Tb3Co11B4 (P6/mmm)

The starting structure is Materials Project mp-1188805.

Method
VASP relaxed the atoms and the lattice in PBE, with PBE PAW potentials (B, Co, Tb_3), a 520 eV cutoff, Gaussian smearing of 0.1 eV and 6×6×3 k-points along the computed cell's own vectors. The spins are collinear and spin–orbit coupling is left out, so no moment has an orbital part. An atom's moment is the part within a sphere round it, so the atoms' moments needn't add up to the cell's. In a test, such moments on V to Ni lay typically 0.2 to 0.4 μB from measured ordered moments.

Computing times, on virtual CPUs of a shared Intel Xeon server
Method | k-points | Work | Runs | Total CPU time
PBE (VASP) | 6×6×3 | 1 cell of 18 atoms, relaxed | 6 | 2.2 h
A total includes any relaxation, mostly from another method's geometry, and further runs for band edges, spin states, other properties or references, whose cells and meshes can differ.

The 4f electrons of Tb are frozen in the core, as in Tb³⁺, so no computed moment includes theirs. By Hund's rules the free ion has 9 μB, from spin and orbit together, and a crystal's field can lower that. The PBE formation energy is against the pure elements, each relaxed by the same method, and has no fitted corrections. In a test on known compounds, such values lay typically 0.05 eV per atom from measured enthalpies, and over 0.18 in one case of ten. It doesn't show whether the crystal is stable against other compounds.

Structure
The crystal is hexagonal (P6/mmm). Its 18-atom cell in extended XYZ format, in Å:
18
Lattice="5.0384 0 0 -2.5192 4.3634 0 0 0 9.7251" pbc="T T T"
B 2.519 1.454 6.326
B 0 2.909 6.326
B 0 2.909 3.399
B 2.519 1.454 3.399
Co 2.519 1.454 0
Co 0 2.909 0
Co 1.26 2.182 4.863
Co 2.519 0 4.863
Co -1.26 2.182 4.863
Co 1.26 2.182 7.754
Co 2.519 0 7.754
Co -1.26 2.182 7.754
Co 1.26 2.182 1.971
Co 2.519 0 1.971
Co -1.26 2.182 1.971
Tb 0 0 0
Tb 0 0 6.403
Tb 0 0 3.323

Spin moments in μB, without the 4f electrons of Tb, in the same order of atoms:
PBE: −0.02 −0.02 −0.02 −0.02 1.61 1.61 0.12 0.12 0.12 0.68 0.68 0.68 0.68 0.68 0.68 −0.21 −0.11 −0.11

Results
Property | Method and value
Net spin moment of the 18-atom cell, without the 4f electrons of Tb | PBE gives 6.94 μB
Formation energy | PBE gives −0.362 eV/atom
Volume | PBE gives 11.88 Å³ per atom

In PBE the state given has parallel spins, and no gap or one of under 0.1 eV. Its spins started with sizes of 2.5 μB on Co. The crystal was first relaxed from a start with parallel spins, and two other patterns of signs were then tried at that geometry. Both ended with much the same moments as the first. An order that wasn't tried may lie lower. The relaxation kept the symmetry of the atoms and their starting spins. Any distortions of under 0.02 Å were then averaged out.

Experiment
The measured saturation moment per atom is 0.8611 μB (quoted by Abu Elnasr et al., 2022; it includes the orbital moment).